Monoclinic Ag2AlInSe4 from first principles

Ag2AlInSe4 was derived from AgInSe2 (I-42d) by rearranging the Ag and In atoms into a pattern of space group Pmn21, then making a 1 + 1 superlattice of In and Al (100) planes.

r2SCAN: meta-GGA DFT (VASP), gave the structure
PBEsol: plane-wave DFT (VASP), relaxed for itself
PET-OMat-S: machine-learned potential, relaxed for itself

Computing times, on virtual CPUs of a shared Intel Xeon server
Method | k-points | One run
r2SCAN (VASP) | 10×7×5 | not given
r2SCAN (GPAW) | 10×7×5 | 11 min on 8 CPUs
PBEsol (VASP) | 10×7×5 | not given
LAK (VASP) | 10×7×5 | not given
SCAN+rVV10 (VASP) | 10×7×5 | not given
HSE06 (VASP) | 10×6×6 | not given
PET-OMat-S | n/a | under 1 s on 1 CPU
One run is the wall time to compute the 8-atom cell from scratch, at fixed geometry with those k-points, plus any analysis of its bands, orbitals and charges, which differs between methods. HSE06 (VASP) takes its exact exchange from every second k-point along each axis.

The density of states is a broadened average over interpolated bands, and can be 20% or more from the value at the Fermi level itself.

{"space_group": "Pm (No. 6)", "abc_angstrom": [6.005, 4.181, 8.485], "angles": [90, 90.11, 90], "sites": [["Se", "1b", 0.2289, 0.5, 0.7536], ["Se", "1b", 0.29, 0.5, 0.2496], ["Se", "1a", 0.7401, 0, 0.4827], ["Se", "1a", 0.7266, 0, 0.0106], ["Ag", "1a", 0.4855, 0, 0.7523], ["Al", "1a", 0.5247, 0, 0.239], ["Ag", "1b", 0.9856, 0.5, 0.0103], ["In", "1b", 0.0186, 0.5, 0.5002]]}

Method | Formation energy (eV/atom) | Volume per atom (Å³) | Bulk modulus (GPa) | Density of states within 0.4 eV of E_F (states/eV per atom)
r2SCAN | −0.543 | 26.63 | n/a | 0.05
PBEsol | −0.393 | 25.94 | n/a | 0.08
PET-OMat-S | −0.447 | 27.57 | 41 | n/a

It has no band gap in r2SCAN, and the states at the Fermi level are mainly Se p and Ag d.

At 0 K, PET-OMat-S finds no imaginary vibration in a supercell of 32 atoms.